Relaxed structures: WMo3

In WMo3, every Mo atom was replaced by Ti, Ru or Ta. Each began in the structure of WMo3, and the atoms and the lattice relaxed within its symmetry.

WMo3 (Cmmm), relaxed in rev-vdW-DF2 (VASP):
{"group": "Cmmm", "cell": {"a": 3.155, "b": 4.461, "c": 8.927}, "sites": [["Mo", "2d", 0, 0, 0.5], ["Mo", "4l", 0, 0.5, 0.2508], ["W", "2a", 0, 0, 0]]}

WMo3 (Cmmm), relaxed in GAM (VASP):
{"group": "Cmmm", "cell": {"a": 3.156, "b": 4.47, "c": 8.954}, "sites": [["Mo", "2d", 0, 0, 0.5], ["Mo", "4l", 0, 0.5, 0.25], ["W", "2a", 0, 0, 0]]}

WMo3 (Cmmm), relaxed in r2SCAN+SOC (our DFT code):
{"group": "Cmmm", "cell": {"a": 3.155, "b": 4.469, "c": 8.925}, "sites": [["Mo", "2d", 0, 0, 0.5], ["Mo", "4l", 0, 0.5, 0.2504], ["W", "2a", 0, 0, 0]]}

WMo3 (Cmmm), relaxed in HSE06 (our DFT code):
{"group": "Cmmm", "cell": {"a": 3.141, "b": 4.448, "c": 8.888}, "sites": [["Mo", "2d", 0, 0, 0.5], ["Mo", "4l", 0, 0.5, 0.2511], ["W", "2a", 0, 0, 0]]}

WMo3 (Cmmm), relaxed in LDA (SIESTA):
{"group": "Cmmm", "cell": {"a": 3.126, "b": 4.418, "c": 8.842}, "sites": [["Mo", "2d", 0, 0, 0.5], ["Mo", "4l", 0, 0.5, 0.2506], ["W", "2a", 0, 0, 0]]}

WTi3 (Cmmm), unstable to distortion according to a learned potential, relaxed in r2SCAN (our DFT code):
{"group": "Cmmm", "cell": {"a": 3.148, "b": 4.608, "c": 9.183}, "sites": [["Ti", "2d", 0, 0, 0.5], ["Ti", "4l", 0, 0.5, 0.2392], ["W", "2a", 0, 0, 0]]}

WTi3 (Cmmm), unstable to distortion according to a learned potential, relaxed in PBEsol (our DFT code):
{"group": "Cmmm", "cell": {"a": 3.116, "b": 4.554, "c": 9.12}, "sites": [["Ti", "2d", 0, 0, 0.5], ["Ti", "4l", 0, 0.5, 0.2401], ["W", "2a", 0, 0, 0]]}

WTi3 (Cmmm), unstable to distortion according to a learned potential, relaxed in rev-vdW-DF2 (VASP):
{"group": "Cmmm", "cell": {"a": 3.129, "b": 4.573, "c": 9.157}, "sites": [["Ti", "2d", 0, 0, 0.5], ["Ti", "4l", 0, 0.5, 0.241], ["W", "2a", 0, 0, 0]]}

WTi3 (Cmmm), unstable to distortion according to a learned potential, relaxed in r2SCAN+SOC (our DFT code):
{"group": "Cmmm", "cell": {"a": 3.145, "b": 4.608, "c": 9.187}, "sites": [["Ti", "2d", 0, 0, 0.5], ["Ti", "4l", 0, 0.5, 0.2394], ["W", "2a", 0, 0, 0]]}

WTi3 (Cmmm), unstable to distortion according to a learned potential, relaxed in HSE06 (our DFT code):
{"group": "Cmmm", "cell": {"a": 3.139, "b": 4.632, "c": 9.143}, "sites": [["Ti", "2d", 0, 0, 0.5], ["Ti", "4l", 0, 0.5, 0.2385], ["W", "2a", 0, 0, 0]]}

WTi3 (Cmmm), unstable to distortion according to a learned potential, relaxed in LDA (SIESTA):
{"group": "Cmmm", "cell": {"a": 3.094, "b": 4.514, "c": 9.039}, "sites": [["Ti", "2d", 0, 0, 0.5], ["Ti", "4l", 0, 0.5, 0.2412], ["W", "2a", 0, 0, 0]]}

WRu3 (P4/mmm), relaxed in PBEsol (our DFT code):
{"group": "P4/mmm", "cell": {"a": 2.713, "c": 7.598}, "sites": [["Ru", "1b", 0, 0, 0.5], ["Ru", "2h", 0.5, 0.5, 0.2577], ["W", "1a", 0, 0, 0]]}

WRu3 (P4/mmm), relaxed in rev-vdW-DF2 (VASP):
{"group": "P4/mmm", "cell": {"a": 2.73, "c": 7.641}, "sites": [["Ru", "1b", 0, 0, 0.5], ["Ru", "2h", 0.5, 0.5, 0.2575], ["W", "1a", 0, 0, 0]]}

WRu3 (P4/mmm), relaxed in r2SCAN+SOC (our DFT code):
{"group": "P4/mmm", "cell": {"a": 2.725, "c": 7.627}, "sites": [["Ru", "1b", 0, 0, 0.5], ["Ru", "2h", 0.5, 0.5, 0.2578], ["W", "1a", 0, 0, 0]]}

WRu3 (P4/mmm), relaxed in HSE06 (our DFT code):
{"group": "P4/mmm", "cell": {"a": 2.711, "c": 7.573}, "sites": [["Ru", "1b", 0, 0, 0.5], ["Ru", "2h", 0.5, 0.5, 0.2589], ["W", "1a", 0, 0, 0]]}

WRu3 (P4/mmm), relaxed in LDA (SIESTA):
{"group": "P4/mmm", "cell": {"a": 2.7, "c": 7.572}, "sites": [["Ru", "1b", 0, 0, 0.5], ["Ru", "2h", 0.5, 0.5, 0.2575], ["W", "1a", 0, 0, 0]]}

WTa3 (Cmmm), relaxed in r2SCAN (our DFT code):
{"group": "Cmmm", "cell": {"a": 3.243, "b": 4.671, "c": 9.197}, "sites": [["Ta", "2d", 0, 0, 0.5], ["Ta", "4l", 0, 0.5, 0.242], ["W", "2a", 0, 0, 0]]}

WTa3 (Cmmm), relaxed in PBEsol (our DFT code):
{"group": "Cmmm", "cell": {"a": 3.229, "b": 4.623, "c": 9.152}, "sites": [["Ta", "2d", 0, 0, 0.5], ["Ta", "4l", 0, 0.5, 0.2429], ["W", "2a", 0, 0, 0]]}

WTa3 (Cmmm), relaxed in rev-vdW-DF2 (VASP):
{"group": "Cmmm", "cell": {"a": 3.246, "b": 4.649, "c": 9.203}, "sites": [["Ta", "2d", 0, 0, 0.5], ["Ta", "4l", 0, 0.5, 0.243], ["W", "2a", 0, 0, 0]]}

WTa3 (Cmmm), relaxed in GAM (VASP):
{"group": "Cmmm", "cell": {"a": 3.266, "b": 4.654, "c": 9.279}, "sites": [["Ta", "2d", 0, 0, 0.5], ["Ta", "4l", 0, 0.5, 0.2432], ["W", "2a", 0, 0, 0]]}

WTa3 (Cmmm), relaxed in r2SCAN+SOC (our DFT code):
{"group": "Cmmm", "cell": {"a": 3.245, "b": 4.661, "c": 9.209}, "sites": [["Ta", "2d", 0, 0, 0.5], ["Ta", "4l", 0, 0.5, 0.2422], ["W", "2a", 0, 0, 0]]}

WTa3 (Cmmm), relaxed in HSE06 (our DFT code):
{"group": "Cmmm", "cell": {"a": 3.239, "b": 4.672, "c": 9.206}, "sites": [["Ta", "2d", 0, 0, 0.5], ["Ta", "4l", 0, 0.5, 0.2412], ["W", "2a", 0, 0, 0]]}

WTa3 (Cmmm), relaxed in LDA (SIESTA):
{"group": "Cmmm", "cell": {"a": 3.209, "b": 4.581, "c": 9.067}, "sites": [["Ta", "2d", 0, 0, 0.5], ["Ta", "4l", 0, 0.5, 0.2438], ["W", "2a", 0, 0, 0]]}

WRu3 (Cmmm), held on the lattice of WMo3, relaxed in r2SCAN (our DFT code):
{"group": "Cmmm", "cell": {"a": 3.155, "b": 4.469, "c": 8.92}, "sites": [["Ru", "2d", 0, 0, 0.5], ["Ru", "4l", 0, 0.5, 0.2471], ["W", "2a", 0, 0, 0]]}

WRu3 (Cmmm), held on the lattice of WMo3, relaxed in PBEsol (our DFT code):
{"group": "Cmmm", "cell": {"a": 3.137, "b": 4.435, "c": 8.877}, "sites": [["Ru", "2d", 0, 0, 0.5], ["Ru", "4l", 0, 0.5, 0.2489], ["W", "2a", 0, 0, 0]]}

WRu3 (Cmmm), held on the lattice of WMo3, relaxed in rev-vdW-DF2 (VASP):
{"group": "Cmmm", "cell": {"a": 3.155, "b": 4.461, "c": 8.927}, "sites": [["Ru", "2d", 0, 0, 0.5], ["Ru", "4l", 0, 0.5, 0.2484], ["W", "2a", 0, 0, 0]]}

WRu3 (Cmmm), held on the lattice of WMo3, relaxed in r2SCAN+SOC (our DFT code):
{"group": "Cmmm", "cell": {"a": 3.155, "b": 4.469, "c": 8.925}, "sites": [["Ru", "2d", 0, 0, 0.5], ["Ru", "4l", 0, 0.5, 0.2472], ["W", "2a", 0, 0, 0]]}

WRu3 (Cmmm), held on the lattice of WMo3, relaxed in HSE06 (our DFT code):
{"group": "Cmmm", "cell": {"a": 3.141, "b": 4.448, "c": 8.889}, "sites": [["Ru", "2d", 0, 0, 0.5], ["Ru", "4l", 0, 0.5, 0.246], ["W", "2a", 0, 0, 0]]}

WRu3 (Cmmm), held on the lattice of WMo3, relaxed in LDA (SIESTA):
{"group": "Cmmm", "cell": {"a": 3.126, "b": 4.418, "c": 8.842}, "sites": [["Ru", "2d", 0, 0, 0.5], ["Ru", "4l", 0, 0.5, 0.2492], ["W", "2a", 0, 0, 0]]}
